Monoclinic K2PBr5 from first principles

K2PBr5 was built from K2SbBr5 (C2) by replacing Sb by P.

Structure relaxed by r2SCAN in our DFT code. Also run on that structure: the hybrid HSE06 (our DFT code). Relaxed separately: PBEsol (our DFT code).

Computing times, on virtual CPUs of a shared AMD EPYC server
Method | k-points | One run
r2SCAN (our DFT code) | 5×5×3 | 86 s on 1 CPU
PBEsol (our DFT code) | 5×5×3 | 38 s on 1 CPU
r2SCAN+D3(BJ) (our DFT code) | 5×5×3 | 91 s on 2 CPUs
rMS-RPBEl (VASP) | 5×5×3 | not given
HSE06 (our DFT code) | 3×3×2 | 59 s on 1 CPU
HSEsol (our DFT code) | 3×3×2 | 62 s on 1 CPU
One run is the wall time to compute the 8-atom cell from scratch, at fixed geometry with those k-points, plus any analysis of its bands, orbitals and charges, which differs between methods.

A machine-learned potential finds that this structure, once disturbed, distorts and gains at least 20 meV per atom. The formation energy's elemental references include the Br2 molecule and orthorhombic P.

data_K2PBr5
_symmetry_space_group_name_H-M 'C2'
_symmetry_Int_Tables_number 5
_cell_length_a 13.788
_cell_length_b 6.118
_cell_length_c 8.97
_cell_angle_alpha 90
_cell_angle_beta 121.46
_cell_angle_gamma 90
loop_
_atom_site_label
_atom_site_fract_x
_atom_site_fract_y
_atom_site_fract_z
K1 0.2103 0.0041 0.7414
Br1 0 0.4041 0
Br2 0.0433 0.9909 0.3153
Br3 0.2164 0.0044 0.1195
P1 0 0.0304 0

K has 6 Br at 3.26 to 3.47 Å; P has 5 Br at 2.29 to 2.60 Å.

At 0 K, r2SCAN finds a vibration that is very soft or unstable.

Property | r2SCAN | HSE06 | PBEsol
Band gap (eV) | 2.32 | 2.90 | 1.90
Formation energy (eV/atom) | −1.219 | n/a | −1.125
Volume per atom (Å³) | 40.34 | n/a | 39.30
Long-wavelength refractive index | 1.71 | n/a | 1.77
Highest TO phonon at Γ (cm⁻¹) | 344 | n/a | 338

In r2SCAN the gap is nearly direct; the valence edge is mainly Br p; the conduction edge is mainly P p and Br p. rMS-RPBEl in the program VASP disagrees on the volume per atom, giving 47.25 Å³.